Relaxed structures: Pd4S5F3

Hydrostatic pressure was applied to Pd4S5F3. The atoms and the lattice relaxed at each pressure.

Pd4S5F3 (Imm2), at 3 GPa, relaxed in PBE (Quantum ESPRESSO):
{"group": "Imm2", "cell": {"a": 7.339, "b": 7.527, "c": 7.166}, "sites": [["F", "2a", 0, 0, 0.066], ["F", "2a", 0, 0, 0.4562], ["F", "2b", 0, 0.5, 0.5633], ["Pd", "2a", 0, 0, 0.7624], ["Pd", "2b", 0, 0.5, 0.2724], ["Pd", "4c", 0.2444, 0, 0.2715], ["S", "2b", 0, 0.5, 0.95], ["S", "8e", 0.2495, 0.3033, 0.2217]]}

Pd4S5F3 (Imm2), at 6 GPa, relaxed in PBE (Quantum ESPRESSO):
{"group": "Imm2", "cell": {"a": 7.312, "b": 7.456, "c": 7.069}, "sites": [["F", "2a", 0, 0, 0.0665], ["F", "2a", 0, 0, 0.4555], ["F", "2b", 0, 0.5, 0.567], ["Pd", "2a", 0, 0, 0.7627], ["Pd", "2b", 0, 0.5, 0.2741], ["Pd", "4c", 0.2439, 0, 0.2715], ["S", "2b", 0, 0.5, 0.9504], ["S", "8e", 0.2493, 0.3034, 0.2202]]}

Pd4S5F3 (Imm2), at 9 GPa, relaxed in PBE (Quantum ESPRESSO):
{"group": "Imm2", "cell": {"a": 7.291, "b": 7.392, "c": 6.983}, "sites": [["F", "2a", 0, 0, 0.0674], ["F", "2a", 0, 0, 0.4547], ["F", "2b", 0, 0.5, 0.5701], ["Pd", "2a", 0, 0, 0.7631], ["Pd", "2b", 0, 0.5, 0.2756], ["Pd", "4c", 0.2435, 0, 0.2715], ["S", "2b", 0, 0.5, 0.9506], ["S", "8e", 0.2493, 0.3036, 0.2189]]}

Pd4S5F3 (Imm2), at 12 GPa, relaxed in PBE (Quantum ESPRESSO):
{"group": "Imm2", "cell": {"a": 7.271, "b": 7.331, "c": 6.911}, "sites": [["F", "2a", 0, 0, 0.0684], ["F", "2a", 0, 0, 0.4541], ["F", "2b", 0, 0.5, 0.5726], ["Pd", "2a", 0, 0, 0.7635], ["Pd", "2b", 0, 0.5, 0.2768], ["Pd", "4c", 0.2433, 0, 0.2717], ["S", "2b", 0, 0.5, 0.9508], ["S", "8e", 0.2494, 0.3039, 0.2176]]}
